Cs5LiS6 (Amm2)

This crystal was built from Na5LiS6 (Amm2; itself made from NaS by substitution) by replacing Na by Cs.

We optimised the atoms and lattice with plane-wave PBE in our DFT code, keeping the symmetry. We then ran the hybrid HSE06@PBE (GPAW) on the result. For comparison we relaxed it with the machine-learned potential SevenNet-0+D3(BJ).

Computing times, on virtual CPUs of a shared Intel Xeon (Granite Rapids) server
Method | k-points | One run
PBE (our DFT code) | 5×4×4 | 3.7 min on 1 CPU
r2SCAN (our DFT code) | 5×4×4 | 1.9 min on 1 CPU
HSE06@PBE (GPAW) | 3×2×2 | not given
SevenNet-0+D3(BJ) | n/a | under 1 s on 1 CPU
One run is the wall time to compute the 12-atom cell from scratch, at fixed geometry with those k-points, plus any analysis of its bands, orbitals and charges, which differs between methods.

A machine-learned potential finds that this structure, once disturbed, distorts and gains at least 57 meV per atom. The HSE06@PBE k-mesh misses a band edge, which was reached by a step of 0.25 eV along the PBE bands. The formation energy's elemental references include the S8 molecule.

The crystal is orthorhombic (Amm2). Its primitive cell in POSCAR format:
Cs5LiS6
1.0
6.5248 0 0
0 -8.3525 -4.4991
0 8.3525 -4.4991
Li Cs S
1 5 6
Direct
0.5 0.7444 0.7444
0 0.9953 0.6898
0 0.6898 0.9953
0 0.3162 0.3162
0.5 0.9929 0.3541
0.5 0.3541 0.9929
0.3361 0.9738 0.9738
0.6639 0.9738 0.9738
0.1642 0.659 0.3208
0.8358 0.659 0.3208
0.8358 0.3208 0.659
0.1642 0.3208 0.659

Cs has 6 S at 3.36 to 3.78 Å.

At 0 K, SevenNet-0+D3(BJ) finds it unstable, with imaginary vibration at the zone centre (down to 85i cm⁻¹).

Band gap (eV): PBE gives 1.44, HSE06@PBE gives 2.50
Formation energy (eV/atom): PBE gives −0.881, SevenNet-0+D3(BJ) gives −0.990
Volume per atom (Å³): PBE gives 40.87, SevenNet-0+D3(BJ) gives 34.75
Harmonic-mean electron mass (m_e): PBE gives 0.963

In PBE the gap is direct; the valence edge is mainly S p; the conduction edge is mainly S p.